Hexagonal VMo2P3 from first principles

This crystal was derived from WMo2P3 (P-6m2; itself made from MoP by substitution) by replacing W by Ta, then replacing Ta by V.

We optimised the atoms and lattice with plane-wave PBE in VASP, keeping the symmetry. For comparison we relaxed it with the machine-learned potential PET-MAD-S 1.6.

Computing times, on virtual CPUs of a shared server
Method | k-points | One run
PBE (VASP) | 14×14×4 | 2.3 min on 1 CPU
TPSS (VASP) | 14×14×4 | 6.5 min on 4 CPUs
PET-MAD-S 1.6 | n/a | under 1 s on 1 CPU
One run is the wall time to compute the 6-atom cell from scratch, at fixed geometry with those k-points, plus any analysis of its bands, orbitals and charges, which differs between methods.

The density of states is a broadened average over interpolated bands, and can be 20% or more from the value at the Fermi level itself. The formation energy's elemental references include orthorhombic P.

The crystal is hexagonal (P-6m2). Its primitive cell in POSCAR format:
VMo2P3
1.0
3.2074 0 0
-1.6037 2.7777 0
0 0 9.534
P Mo V
3 2 1
Direct
0.3333 0.6667 0.1603
0.3333 0.6667 0.5
0.3333 0.6667 0.8397
0 0 0.3318
0 0 0.6682
0 0 0

Property | PBE | PET-MAD-S 1.6
Formation energy (eV/atom) | −0.732 | −0.781
Volume per atom (Å³) | 14.16 | 13.98
Bulk modulus (GPa) | 202 | 186
Density of states at E_F (states/eV per atom) | 0.57 | n/a
Shear modulus (GPa) | 128 | 141
Highest phonon at Γ (cm⁻¹) | 432 | 445

It has no band gap in PBE, and the states at the Fermi level are mainly Mo d and V d.

At 0 K, PBE finds no imaginary vibration at the zone centre.